Relaxed structures: K2Te

Hydrostatic pressure was applied to K2Te. The atoms and the lattice relaxed at each pressure.

K2Te (Fm-3m), relaxed in revTPSS (VASP):
{"group": "Fm-3m", "cell": {"a": 8.243}, "sites": [["K", "8c", 0.25, 0.25, 0.25], ["Te", "4a", 0, 0, 0]]}

K2Te (Fm-3m), relaxed in PBE+D4 (CP2K):
{"group": "Fm-3m", "cell": {"a": 8.194}, "sites": [["K", "8c", 0.25, 0.25, 0.25], ["Te", "4a", 0, 0, 0]]}

K2Te (Fm-3m), at 1.5 GPa, relaxed in PBEsol (Quantum ESPRESSO):
{"group": "Fm-3m", "cell": {"a": 7.851}, "sites": [["K", "8c", 0.25, 0.25, 0.25], ["Te", "4a", 0, 0, 0]]}

K2Te (Fm-3m), at 1.5 GPa, relaxed in LDA (GPAW):
{"group": "Fm-3m", "cell": {"a": 7.725}, "sites": [["K", "8c", 0.25, 0.25, 0.25], ["Te", "4a", 0, 0, 0]]}

K2Te (Fm-3m), at 1.5 GPa, relaxed in revTPSS (VASP):
{"group": "Fm-3m", "cell": {"a": 7.989}, "sites": [["K", "8c", 0.25, 0.25, 0.25], ["Te", "4a", 0, 0, 0]]}

K2Te (Fm-3m), at 1.5 GPa, relaxed in PBE+D4 (CP2K):
{"group": "Fm-3m", "cell": {"a": 7.946}, "sites": [["K", "8c", 0.25, 0.25, 0.25], ["Te", "4a", 0, 0, 0]]}

K2Te (Fm-3m), at 3 GPa, relaxed in PBEsol (Quantum ESPRESSO):
{"group": "Fm-3m", "cell": {"a": 7.688}, "sites": [["K", "8c", 0.25, 0.25, 0.25], ["Te", "4a", 0, 0, 0]]}

K2Te (Fm-3m), at 3 GPa, relaxed in LDA (GPAW):
{"group": "Fm-3m", "cell": {"a": 7.579}, "sites": [["K", "8c", 0.25, 0.25, 0.25], ["Te", "4a", 0, 0, 0]]}

K2Te (Fm-3m), at 3 GPa, relaxed in revTPSS (VASP):
{"group": "Fm-3m", "cell": {"a": 7.811}, "sites": [["K", "8c", 0.25, 0.25, 0.25], ["Te", "4a", 0, 0, 0]]}

K2Te (Fm-3m), at 3 GPa, relaxed in PBE+D4 (CP2K):
{"group": "Fm-3m", "cell": {"a": 7.768}, "sites": [["K", "8c", 0.25, 0.25, 0.25], ["Te", "4a", 0, 0, 0]]}

K2Te (Fm-3m), at 4.5 GPa, relaxed in PBEsol (Quantum ESPRESSO):
{"group": "Fm-3m", "cell": {"a": 7.56}, "sites": [["K", "8c", 0.25, 0.25, 0.25], ["Te", "4a", 0, 0, 0]]}

K2Te (Fm-3m), at 4.5 GPa, relaxed in LDA (GPAW):
{"group": "Fm-3m", "cell": {"a": 7.463}, "sites": [["K", "8c", 0.25, 0.25, 0.25], ["Te", "4a", 0, 0, 0]]}

K2Te (Fm-3m), at 4.5 GPa, relaxed in revTPSS (VASP):
{"group": "Fm-3m", "cell": {"a": 7.672}, "sites": [["K", "8c", 0.25, 0.25, 0.25], ["Te", "4a", 0, 0, 0]]}

K2Te (Fm-3m), at 4.5 GPa, relaxed in PBE+D4 (CP2K):
{"group": "Fm-3m", "cell": {"a": 7.629}, "sites": [["K", "8c", 0.25, 0.25, 0.25], ["Te", "4a", 0, 0, 0]]}
